Relaxed structures: Sn2CdO2Cl2

In Sn2CdO2Cl2, a fraction x of the Sn atoms was replaced by Pb. Every composition used one cell of 7 atoms with 2 of these sites, and the atoms and the lattice relaxed.

Sn2CdO2Cl2 (C2/m), relaxed in LDA (VASP):
{"group": "C2/m", "cell": {"a": 12.225, "b": 3.636, "c": 7.715, "beta": 126.26}, "sites": [["Cd", "2a", 0, 0, 0], ["Cl", "4i", 0.0786, 0.5, 0.2957], ["O", "4i", 0.2023, 0, 0.0679], ["Sn", "4i", 0.1759, 0, 0.7633]]}

Sn2CdO2Cl2 (C2/m), relaxed in BEEF-vdW (VASP):
{"group": "C2/m", "cell": {"a": 12.843, "b": 3.771, "c": 8.176, "beta": 121.9}, "sites": [["Cd", "2a", 0, 0, 0], ["Cl", "4i", 0.0632, 0.5, 0.2721], ["O", "4i", 0.1973, 0, 0.0597], ["Sn", "4i", 0.1941, 0, 0.7873]]}

SnPbCdO2Cl2 (Cm), relaxed in rVV10 (our DFT code):
{"group": "Cm", "cell": {"a": 12.442, "b": 3.829, "c": 7.769, "beta": 124.88}, "sites": [["Cd", "2a", 0.0016, 0, 0.0065], ["Cl", "2a", 0.0789, 0.5, 0.3121], ["Cl", "2a", 0.4295, 0, 0.7052], ["O", "2a", 0.1987, 0, 0.0735], ["O", "2a", 0.3028, 0.5, 0.9336], ["Pb", "2a", 0.1742, 0, 0.7427], ["Sn", "2a", 0.3142, 0.5, 0.2265]]}

SnPbCdO2Cl2 (Cm), relaxed in LDA (VASP):
{"group": "Cm", "cell": {"a": 12.145, "b": 3.701, "c": 7.631, "beta": 125.84}, "sites": [["Cd", "2a", 0.4989, 0.5, 0.9931], ["Cl", "2a", 0.0705, 0.5, 0.2913], ["Cl", "2a", 0.4167, 0, 0.69], ["O", "2a", 0.2001, 0, 0.0679], ["O", "2a", 0.2993, 0.5, 0.9256], ["Pb", "2a", 0.3327, 0.5, 0.2608], ["Sn", "2a", 0.1817, 0, 0.7713]]}

SnPbCdO2Cl2 (Cm), relaxed in BEEF-vdW (VASP):
{"group": "Cm", "cell": {"a": 12.682, "b": 3.855, "c": 7.958, "beta": 121.47}, "sites": [["Cd", "2a", 0.4975, 0.5, 0.9917], ["Cl", "2a", 0.0578, 0.5, 0.2752], ["Cl", "2a", 0.4373, 0, 0.7094], ["O", "2a", 0.1943, 0, 0.0621], ["O", "2a", 0.3046, 0.5, 0.9346], ["Pb", "2a", 0.3113, 0.5, 0.2373], ["Sn", "2a", 0.1971, 0, 0.7898]]}
